KGeTe3 (P-1)

The starting structure is a calculated one from the Alexandria database (agm002282377).

How was it computed?
We optimised the atoms and lattice with plane-wave HSE06 in our DFT code, keeping the symmetry. We then ran the hybrid HSEsol+SOC (our DFT code) on the result. For comparison we relaxed it with r2SCAN (our DFT code).

Computing times, on virtual CPUs of a shared AMD EPYC server
Method | k-points | One run
HSE06 (our DFT code) | 5×4×4 | 3.1 min on 6 CPUs
HSE06 (VASP) | 2×2×2 | not given
r2SCAN (our DFT code) | 5×4×4 | 2.5 min on 1 CPU
r2SCAN+rVV10 (our DFT code) | 5×4×4 | 70 s on 2 CPUs
HSEsol+SOC (our DFT code) | 2×2×2 | 3.4 min on 4 CPUs
One run is the wall time to compute the 10-atom cell from scratch, at fixed geometry with those k-points, plus any analysis of its bands, orbitals and charges, which differs between methods. Semilocal runs correct the energies, forces and stresses of HSE06 (VASP) and HSEsol+SOC (our DFT code) for a coarse k-mesh, and a single run's time leaves them out.

HSEsol is HSE06's screened hybrid on PBEsol in place of PBE.

Where are the atoms?
The crystal is triclinic (P-1). Its primitive cell in JSON:
{"lattice_angstrom": [[7.3815, -0.0502, 0.0262], [-1.9247, 7.7065, 0.0457], [-3.2217, -3.0829, 6.6157]], "species": ["K", "K", "Ge", "Ge", "Te", "Te", "Te", "Te", "Te", "Te"], "fractional": [[0.2184, 0.2015, 0.3272], [0.7816, 0.7985, 0.6728], [0.1421, 0.4381, 0.8802], [0.8579, 0.5619, 0.1198], [0.2176, 0.6102, 0.6644], [0.7824, 0.3898, 0.3356], [0.2703, 0.7077, 0.2284], [0.7297, 0.2923, 0.7716], [0.2911, 0.184, 0.8886], [0.7089, 0.816, 0.1114]]}

What does the calculation predict?
Method | Band gap (eV) | Formation energy (eV/atom) | Volume per atom (Å³) | Harmonic-mean electron mass (m_e)
HSE06 | 1.37 | −0.469 | 37.76 | n/a
r2SCAN | 0.94 | −0.484 | 37.13 | 0.572
HSEsol+SOC | 1.29 | n/a | n/a | 0.566

In HSE06 the gap is indirect; the valence edge is mainly Te p. Local-orbital LDA in the program CP2K disagrees on the volume per atom, giving 33.32 Å³.

What is known of its stability?
At 0 K, PBEsol in our DFT code finds no imaginary vibration at the zone centre, though the machine-learned potential PET-OMat-S finds a vibration that is very soft or unstable.